Relaxed structures: Ca2MgNi4Al3

In Ca2MgNi4Al3, every Al atom was replaced by Ga, In or Sn. Each began in the structure of Ca2MgNi4Al3, and the atoms and the lattice relaxed within its symmetry.

Ca2MgNi4Ga3 (P-4m2), relaxed in PBEsol (VASP):
{"group": "P-4m2", "cell": {"a": 4.103, "c": 9.89}, "sites": [["Ca", "2g", 0, 0.5, 0.2631], ["Ga", "1b", 0.5, 0.5, 0], ["Ga", "2g", 0, 0.5, 0.6192], ["Mg", "1a", 0, 0, 0], ["Ni", "1c", 0.5, 0.5, 0.5], ["Ni", "1d", 0, 0, 0.5], ["Ni", "2g", 0, 0.5, 0.857]]}

Ca2MgNi4In3 (P-4m2), unstable to distortion according to a learned potential, relaxed in PBEsol (VASP):
{"group": "P-4m2", "cell": {"a": 4.425, "c": 9.923}, "sites": [["Ca", "2g", 0, 0.5, 0.2673], ["In", "1b", 0.5, 0.5, 0], ["In", "2g", 0, 0.5, 0.6227], ["Mg", "1a", 0, 0, 0], ["Ni", "1c", 0.5, 0.5, 0.5], ["Ni", "1d", 0, 0, 0.5], ["Ni", "2g", 0, 0.5, 0.8722]]}

Ca2MgNi4Sn3 (P-4m2), relaxed in PBEsol (VASP):
{"group": "P-4m2", "cell": {"a": 4.345, "c": 10.138}, "sites": [["Ca", "2g", 0, 0.5, 0.262], ["Mg", "1a", 0, 0, 0], ["Ni", "1c", 0.5, 0.5, 0.5], ["Ni", "1d", 0, 0, 0.5], ["Ni", "2g", 0, 0.5, 0.8682], ["Sn", "1b", 0.5, 0.5, 0], ["Sn", "2g", 0, 0.5, 0.6245]]}

Ca2MgNi4Ga3 (P-4m2), held on the lattice of Ca2MgNi4Al3, relaxed in r2SCAN (VASP):
{"group": "P-4m2", "cell": {"a": 4.226, "c": 9.636}, "sites": [["Ca", "2g", 0, 0.5, 0.2648], ["Ga", "1b", 0.5, 0.5, 0], ["Ga", "2g", 0, 0.5, 0.6154], ["Mg", "1a", 0, 0, 0], ["Ni", "1c", 0.5, 0.5, 0.5], ["Ni", "1d", 0, 0, 0.5], ["Ni", "2g", 0, 0.5, 0.8613]]}

Ca2MgNi4Ga3 (P-4m2), held on the lattice of Ca2MgNi4Al3, relaxed in PBEsol (VASP):
{"group": "P-4m2", "cell": {"a": 4.204, "c": 9.616}, "sites": [["Ca", "2g", 0, 0.5, 0.2655], ["Ga", "1b", 0.5, 0.5, 0], ["Ga", "2g", 0, 0.5, 0.6159], ["Mg", "1a", 0, 0, 0], ["Ni", "1c", 0.5, 0.5, 0.5], ["Ni", "1d", 0, 0, 0.5], ["Ni", "2g", 0, 0.5, 0.8608]]}
